Relaxed structures: C10H8As3O6V

In C10H8As3O6V, every V atom was replaced by Nb or Ta. Each began in the structure of C10H8As3O6V, and the atoms and the lattice relaxed within its symmetry.

C10H8As3O6V (C2), unstable to distortion according to a learned potential, relaxed in r2SCAN+rVV10:
{"group": "C2", "cell": {"a": 10.054, "b": 14.223, "c": 6.489, "beta": 129.81}, "sites": [["As", "2a", 0, 0.8012, 0], ["As", "4c", 0.0749, 0.4106, 0.3578], ["C", "2a", 0, 0.005, 0], ["C", "2b", 0, 0.4827, 0.5], ["C", "4c", 0.0461, 0.2903, 0.4586], ["C", "4c", 0.0812, 0.9635, 0.9053], ["C", "4c", 0.0926, 0.866, 0.8893], ["C", "4c", 0.1562, 0.785, 0.813], ["H", "2a", 0, 0.0813, 0], ["H", "2b", 0, 0.5591, 0.5], ["H", "4c", 0.0855, 0.228, 0.4133], ["H", "4c", 0.135, 0.0119, 0.8452], ["H", "4c", 0.2404, 0.9311, 0.5049], ["O", "4c", 0.1212, 0.7001, 0.8506], ["O", "4c", 0.16, 0.5806, 0.252], ["O", "4c", 0.2321, 0.7975, 0.7259], ["V", "2a", 0, 0.6406, 0]]}

C10H8As3O6Nb (C2), unstable to distortion according to a learned potential, relaxed in r2SCAN+rVV10:
{"group": "C2", "cell": {"a": 10.088, "b": 14.918, "c": 6.441, "beta": 129.53}, "sites": [["As", "2a", 0, 0.8027, 0], ["As", "4c", 0.0772, 0.4123, 0.3599], ["C", "2a", 0, 0.997, 0], ["C", "2b", 0, 0.4808, 0.5], ["C", "4c", 0.0462, 0.2976, 0.4585], ["C", "4c", 0.0797, 0.9575, 0.9021], ["C", "4c", 0.0923, 0.8646, 0.8881], ["C", "4c", 0.157, 0.7883, 0.81], ["H", "2a", 0, 0.0697, 0], ["H", "2b", 0, 0.5535, 0.5], ["H", "4c", 0.0846, 0.2382, 0.4114], ["H", "4c", 0.1312, 0.0037, 0.838], ["H", "4c", 0.2393, 0.9317, 0.5017], ["Nb", "2a", 0, 0.6396, 0], ["O", "4c", 0.1246, 0.7063, 0.8473], ["O", "4c", 0.1699, 0.5758, 0.2699], ["O", "4c", 0.2316, 0.8021, 0.7212]]}

C10H8As3O6Ta (C2), unstable to distortion according to a learned potential, relaxed in r2SCAN+rVV10:
{"group": "C2", "cell": {"a": 10.064, "b": 14.639, "c": 6.481, "beta": 129.45}, "sites": [["As", "2a", 0, 0.8053, 0], ["As", "4c", 0.0795, 0.4114, 0.3636], ["C", "2a", 0, 0.0014, 0], ["C", "2b", 0, 0.481, 0.5], ["C", "4c", 0.0471, 0.2943, 0.4602], ["C", "4c", 0.0804, 0.9616, 0.9024], ["C", "4c", 0.0928, 0.8667, 0.8876], ["C", "4c", 0.1551, 0.7873, 0.8097], ["H", "2a", 0, 0.0755, 0], ["H", "2b", 0, 0.555, 0.5], ["H", "4c", 0.0867, 0.2336, 0.4155], ["H", "4c", 0.132, 0.0089, 0.8392], ["H", "4c", 0.2361, 0.9301, 0.4955], ["O", "4c", 0.1214, 0.7037, 0.8488], ["O", "4c", 0.171, 0.574, 0.2701], ["O", "4c", 0.2287, 0.7991, 0.719], ["Ta", "2a", 0, 0.6402, 0]]}
